Relaxed structures: CdIn2GeN4

One point defect at a time was put into CdIn2GeN4: Cd vacancy; Cd interstitial. The perfect cell has 32 atoms. Its lattice was held, and the atoms relaxed.

A neutral Cd vacancy in CdIn2GeN4 (I-42m), 32-atom cell, spin-polarized, relaxed in r2SCAN (VASP):
{"group": "I-4m2", "cell": {"a": 7.041, "c": 18.568}, "sites": [["Cd", "2b", 0, 0, 0.5], ["Cd", "2c", 0, 0.5, 0.25], ["Cd", "2d", 0, 0.5, 0.75], ["Ge", "4e", 0, 0, 0.25], ["Ge", "4f", 0, 0.5, 0.5032], ["In", "16j", 0.2492, 0.2494, 0.1251], ["N", "8i", 0, 0.2149, 0.3089], ["N", "8i", 0, 0.2155, 0.8092], ["N", "8i", 0, 0.2832, 0.56], ["N", "8i", 0, 0.3044, 0.063]]}

A neutral Cd vacancy in CdIn2GeN4 (I-42m), 32-atom cell, spin-polarized, relaxed in PBEsol (VASP):
{"group": "I-4m2", "cell": {"a": 7.002, "c": 18.606}, "sites": [["Cd", "2b", 0, 0, 0.5], ["Cd", "2c", 0, 0.5, 0.25], ["Cd", "2d", 0, 0.5, 0.75], ["Ge", "4e", 0, 0, 0.2499], ["Ge", "4f", 0, 0.5, 0.5029], ["In", "16j", 0.2491, 0.2495, 0.125], ["N", "8i", 0, 0.2161, 0.3088], ["N", "8i", 0, 0.217, 0.8091], ["N", "8i", 0, 0.2819, 0.5598], ["N", "8i", 0, 0.3035, 0.0632]]}

A neutral Cd interstitial in CdIn2GeN4 (I-42m), 32-atom cell, relaxed in r2SCAN (VASP):
33
Lattice="-4.9785 -4.9785 0 4.9785 -4.9785 0 0 4.9785 9.284" pbc="T T T"
Ge 2.489 -2.489 0.053
N -3.542 -3.542 0.905
N -1.437 -1.437 0.905
N -1.416 -6.394 1.136
N 1.416 -3.563 1.136
In 0.15 -7.462 2.199
In 2.483 -5.129 2.199
In -2.483 -4.828 2.199
In -0.15 -2.495 2.199
N 4 -4 3.31
Cd 2.489 -2.489 3.313
N 0.978 -0.978 3.31
N 1.077 -6.055 3.517
N -1.077 -3.902 3.517
Ge 0 -4.978 4.594
Cd -2.489 -2.489 4.577
Ge 0 0 4.562
N -1.077 -1.077 5.639
N 1.077 1.077 5.639
N 0.978 -4.001 5.846
N 4.001 -0.978 5.846
Cd 2.489 -2.489 5.854
In -0.152 -2.484 6.957
In -2.484 -0.152 6.957
In 2.484 0.152 6.957
In 0.152 2.484 6.957
N 1.417 -1.417 8.02
N -1.417 1.417 8.02
N -1.437 -3.542 8.252
N -3.542 -1.437 8.252
Ge 2.489 -2.489 9.106
Cd 0 -4.978 9.22
Cd 0 0 9.219
